Relaxed structures: In3GaSb4

One point defect at a time was put into In3GaSb4: Sb vacancy (next to 1 Ga and 3 In); Sb interstitial. The perfect cell has 32 atoms. Its lattice was held, and the atoms relaxed.

A neutral Sb vacancy (next to 1 Ga and 3 In) in In3GaSb4 (Pmm2), 32-atom cell, relaxed in r2SCAN (VASP):
31
Lattice="-9.1422 0 -6.4326 9.1422 0 -6.4326 0 -9.1365 -6.4326" pbc="T T T"
Ga 0 -9.113 -19.269
In -2.269 -6.908 -16.116
In 2.269 -6.908 -16.116
Ga 0 -8.791 -13.166
In 0 -4.62 -12.835
Sb -4.568 -6.926 -11.355
Sb 4.568 -6.926 -11.355
Sb 0 -2.194 -11.303
Sb 0 -7.009 -11.224
In -2.392 -2.312 -9.69
In 2.392 -2.312 -9.69
In -2.337 -6.976 -9.585
In 2.337 -6.976 -9.585
Sb -6.889 -4.564 -8.104
Sb 6.889 -4.564 -8.104
Sb -2.179 -4.589 -8.032
Sb 2.179 -4.589 -8.032
Sb -6.884 -0.102 -7.88
Sb 6.884 -0.102 -7.88
Sb -2.344 -0.045 -7.942
Sb 2.344 -0.045 -7.942
In -4.533 -4.493 -6.489
In 4.533 -4.493 -6.489
Ga -4.568 -0.063 -6.367
Ga 4.568 -0.063 -6.367
In 0 -4.2 -6.119
Sb 0 -6.873 -4.923
Sb -4.279 -2.205 -4.784
Sb 4.279 -2.205 -4.784
In -1.624 -2.279 -3.313
In 1.624 -2.279 -3.313

A neutral Sb vacancy (next to 1 Ga and 3 In) in In3GaSb4 (Pmm2), 32-atom cell, relaxed in PBEsol (VASP):
31
Lattice="-9.0971 0 -6.3954 9.0971 0 -6.3954 0 -9.1037 -6.3954" pbc="T T T"
In -2.254 -6.89 -16.026
In 2.254 -6.89 -16.026
Ga 0 -8.783 -13.068
In 0 -4.605 -12.761
Sb -4.545 -6.893 -11.298
Sb 4.545 -6.893 -11.298
Sb 0 -2.181 -11.244
Sb 0 -6.978 -11.15
In -2.375 -2.314 -9.627
In 2.375 -2.314 -9.627
In -2.329 -6.949 -9.525
In 2.329 -6.949 -9.525
Sb -6.857 -4.545 -8.068
Sb 6.857 -4.545 -8.068
Sb -2.14 -4.575 -7.965
Sb 2.14 -4.575 -7.965
Sb -2.338 -0.05 -7.896
Sb 2.338 -0.05 -7.896
Sb -6.848 -0.114 -7.846
Sb 6.848 -0.114 -7.846
In -4.507 -4.467 -6.461
In 4.507 -4.467 -6.461
Ga 0 -9.076 -6.38
Ga -4.549 -0.069 -6.329
Ga 4.549 -0.069 -6.329
In 0 -4.133 -6.025
Sb 0 -6.831 -4.91
Sb -4.256 -2.202 -4.745
Sb 4.256 -2.202 -4.745
In -1.603 -2.276 -3.321
In 1.603 -2.276 -3.321

A neutral Sb interstitial in In3GaSb4 (Pmm2), 32-atom cell, relaxed in r2SCAN (VASP):
33
Lattice="-9.1422 0 -6.4326 9.1422 0 -6.4326 0 -9.1365 -6.4326" pbc="T T T"
Sb -3.597 -6.741 -15.054
Sb -6.736 -9.085 -14.321
Sb 2.264 -9.059 -14.316
Sb 6.949 -9.088 -14.236
Ga 4.562 -9.118 -12.911
Ga 0.067 -9.008 -12.805
Ga -8.931 -8.924 -12.844
In 0.143 -4.529 -12.809
In -4.519 -4.398 -12.776
Ga -4.56 -9.104 -12.733
Sb 4.419 -6.836 -11.388
Sb 0.04 -2.088 -11.365
Sb -4.545 -6.857 -11.295
Sb -0.077 -6.871 -11.252
Sb -9.121 -6.784 -11.202
In 6.919 -8.551 -10.909
In -2.247 -2.277 -9.683
In -6.81 -6.866 -9.641
In -2.339 -6.891 -9.566
In 2.18 -6.854 -9.606
In 2.213 -2.164 -9.587
Sb -6.768 -4.532 -8.068
Sb 2.358 -4.503 -8.056
Sb -2.198 -4.54 -8.018
Sb 6.958 -4.373 -7.991
Sb -2.265 -0.062 -7.745
In 0.102 -4.496 -6.397
In -4.485 -4.382 -6.413
Sb 0.011 -2.092 -4.891
Sb -4.612 -2.108 -4.754
Sb 4.525 -2.067 -4.791
In 2.238 -2.17 -3.163
In -2.258 -2.084 -3.235

A neutral Sb interstitial in In3GaSb4 (Pmm2), 32-atom cell, relaxed in PBEsol (VASP):
33
Lattice="-9.0971 0 -6.3954 9.0971 0 -6.3954 0 -9.1037 -6.3954" pbc="T T T"
Sb -0.084 -6.703 -17.421
Sb -3.669 -6.76 -14.95
Sb 2.26 -8.999 -14.256
Sb -6.701 -9.028 -14.225
Sb 6.937 -9.08 -14.143
Ga 4.542 -9.092 -12.858
Ga -4.514 -9.076 -12.668
Ga 0.073 -8.938 -12.747
Ga -8.884 -8.799 -12.721
In 0.155 -4.495 -12.748
Sb -4.515 -6.799 -11.286
Sb 4.386 -6.81 -11.33
Sb 0.008 -2.052 -11.316
Sb -0.123 -6.819 -11.188
Sb 4.484 -2.081 -11.095
In 6.838 -8.618 -10.861
In -6.774 -6.825 -9.637
In 2.141 -6.834 -9.581
In -2.224 -2.359 -9.584
In -2.372 -6.895 -9.498
In 2.156 -2.161 -9.519
Sb -6.703 -4.521 -8.023
Sb 2.408 -4.502 -8.016
Sb 6.974 -4.429 -8.037
Sb -2.147 -4.585 -7.915
Sb -2.242 -0.089 -7.726
In 0.179 -4.499 -6.335
In -4.444 -4.344 -6.348
In 4.696 -4.318 -6.337
Sb 0.013 -2.067 -4.894
Sb 4.51 -2.037 -4.728
In -2.241 -2.089 -3.23
In 2.199 -2.153 -3.126
